Hexagonal ScNbPb4 from first principles

ScNbPb4 was derived from ScNbCd4 (P-6m2; itself made from TiZn2 by substitution) by replacing Cd by Pb.

VASP relaxed the cell in PBEsol, with PBE PAW potentials (Sc_sv, Nb_sv, Pb_d), a 450 eV cutoff, Gaussian smearing of 0.1 eV. A copy was also relaxed with the machine-learned potential PET-MAD-S 1.6, r2SCAN (our DFT code) and rVV10 (our DFT code).

Computing times, on virtual CPUs of a shared Intel Xeon (Granite Rapids) server
Method | k-points | One run
PBEsol (VASP) | 7×7×4 | not given
rVV10 (our DFT code) | 7×7×4 | 91 s on 1 CPU
r2SCAN (our DFT code) | 7×7×4 | 1.8 min on 1 CPU
PET-MAD-S 1.6 | n/a | under 1 s on 1 CPU
One run is the wall time to compute the 12-atom cell from scratch, at fixed geometry with those k-points, plus any analysis of its bands, orbitals and charges, which differs between methods.

A machine-learned potential finds that this structure, once disturbed, distorts and gains at least 412 meV per atom. The density of states is a broadened average over interpolated bands, and can be 20% or more from the value at the Fermi level itself.

{"space_group": "P-6m2 (No. 187)", "abc_angstrom": [6.222, 6.222, 10.308], "angles": [90, 90, 120], "sites": [["Sc", "2g", 0, 0, 0.224], ["Nb", "2i", 0.6667, 0.3333, 0.391], ["Pb", "2h", 0.3333, 0.6667, 0.2448], ["Pb", "3j", 0.5048, 0.0096, 0], ["Pb", "3k", 0.1615, 0.3229, 0.5]]}

Formation energy (eV/atom): PBEsol gives 0.489, PET-MAD-S 1.6 gives 0.499, r2SCAN gives 0.464, rVV10 gives 0.548
Volume per atom (Å³): PBEsol gives 28.80, PET-MAD-S 1.6 gives 29.79, r2SCAN gives 30.10, rVV10 gives 30.98
Density of states within 0.4 eV of E_F (states/eV per atom): PBEsol gives 0.89, r2SCAN gives 0.78, rVV10 gives 0.98

It has no band gap in PBEsol.

At 0 K, PET-MAD-S 1.6 finds it unstable, with imaginary vibration at the zone centre (down to 52i cm⁻¹). In PBEsol it is unstable against its elements.